Relaxed structures: AgCu2Zn3

One point defect at a time was put into AgCu2Zn3: Cu vacancy; Ag-on-Zn antisite (14-fold site). The perfect cell has 24 atoms. Its lattice was held, and the atoms relaxed.

AgCu2Zn3 (P4/mmm), relaxed in r2SCAN+rVV10:
{"group": "P4/mmm", "cell": {"a": 2.819, "c": 10.035}, "sites": [["Ag", "1a", 0, 0, 0], ["Cu", "2g", 0, 0, 0.3465], ["Zn", "1d", 0.5, 0.5, 0.5], ["Zn", "2h", 0.5, 0.5, 0.1917]]}

A neutral Cu vacancy in AgCu2Zn3 (P4/mmm), 24-atom cell, relaxed in r2SCAN:
{"group": "I4mm", "cell": {"a": 5.671, "c": 20.115}, "sites": [["Ag", "2a", 0, 0, 0.0027], ["Ag", "2a", 0, 0, 0.4986], ["Ag", "4b", 0, 0.5, 0.0024], ["Cu", "2a", 0, 0, 0.3288], ["Cu", "2a", 0, 0, 0.675], ["Cu", "2a", 0, 0, 0.8229], ["Cu", "4b", 0, 0.5, 0.1734], ["Cu", "4b", 0, 0.5, 0.324], ["Zn", "8c", 0.2399, 0.2399, 0.2469], ["Zn", "8c", 0.2444, 0.2444, 0.0992], ["Zn", "8c", 0.2463, 0.2463, 0.9038]]}

A neutral Cu vacancy in AgCu2Zn3 (P4/mmm), 24-atom cell, relaxed in PBEsol:
{"group": "I4mm", "cell": {"a": 5.64, "c": 20.02}, "sites": [["Ag", "2a", 0, 0, 0.0024], ["Ag", "2a", 0, 0, 0.4989], ["Ag", "4b", 0, 0.5, 0.0025], ["Cu", "2a", 0, 0, 0.3293], ["Cu", "2a", 0, 0, 0.6747], ["Cu", "2a", 0, 0, 0.823], ["Cu", "4b", 0, 0.5, 0.1729], ["Cu", "4b", 0, 0.5, 0.3245], ["Zn", "8c", 0.2393, 0.2393, 0.2467], ["Zn", "8c", 0.2443, 0.2443, 0.0983], ["Zn", "8c", 0.2462, 0.2462, 0.9048]]}

A neutral Cu vacancy in AgCu2Zn3 (P4/mmm), 24-atom cell, relaxed in r2SCAN+rVV10:
{"group": "I4mm", "cell": {"a": 5.637, "c": 20.07}, "sites": [["Ag", "2a", 0, 0, 0.0023], ["Ag", "2a", 0, 0, 0.4992], ["Ag", "4b", 0, 0.5, 0.0024], ["Cu", "2a", 0, 0, 0.3288], ["Cu", "2a", 0, 0, 0.6747], ["Cu", "2a", 0, 0, 0.823], ["Cu", "4b", 0, 0.5, 0.1732], ["Cu", "4b", 0, 0.5, 0.3242], ["Zn", "8c", 0.2398, 0.2398, 0.2468], ["Zn", "8c", 0.2439, 0.2439, 0.099], ["Zn", "8c", 0.2465, 0.2465, 0.9041]]}

A neutral Ag-on-Zn antisite (14-fold site) in AgCu2Zn3 (P4/mmm), 24-atom cell, relaxed in r2SCAN:
{"group": "I4/mmm", "cell": {"a": 5.671, "c": 20.115}, "sites": [["Ag", "2b", 0, 0, 0.5], ["Ag", "8f", 0.25, 0.25, 0.25], ["Cu", "16m", 0.2416, 0.2416, 0.0796], ["Zn", "2a", 0, 0, 0], ["Zn", "4c", 0, 0.5, 0], ["Zn", "4e", 0, 0, 0.1581], ["Zn", "4e", 0, 0, 0.3472], ["Zn", "8g", 0, 0.5, 0.1557]]}

A neutral Ag-on-Zn antisite (14-fold site) in AgCu2Zn3 (P4/mmm), 24-atom cell, relaxed in PBEsol:
{"group": "I4/mmm", "cell": {"a": 5.64, "c": 20.02}, "sites": [["Ag", "2b", 0, 0, 0.5], ["Ag", "8f", 0.25, 0.25, 0.25], ["Cu", "16m", 0.2418, 0.2418, 0.0798], ["Zn", "2a", 0, 0, 0], ["Zn", "4c", 0, 0.5, 0], ["Zn", "4e", 0, 0, 0.1587], ["Zn", "4e", 0, 0, 0.3465], ["Zn", "8g", 0, 0.5, 0.1564]]}

A neutral Ag-on-Zn antisite (14-fold site) in AgCu2Zn3 (P4/mmm), 24-atom cell, relaxed in r2SCAN+rVV10:
{"group": "I4/mmm", "cell": {"a": 5.637, "c": 20.07}, "sites": [["Ag", "2b", 0, 0, 0.5], ["Ag", "8f", 0.25, 0.25, 0.25], ["Cu", "16m", 0.2417, 0.2417, 0.0797], ["Zn", "2a", 0, 0, 0], ["Zn", "4c", 0, 0.5, 0], ["Zn", "4e", 0, 0, 0.1582], ["Zn", "4e", 0, 0, 0.347], ["Zn", "8g", 0, 0.5, 0.1559]]}
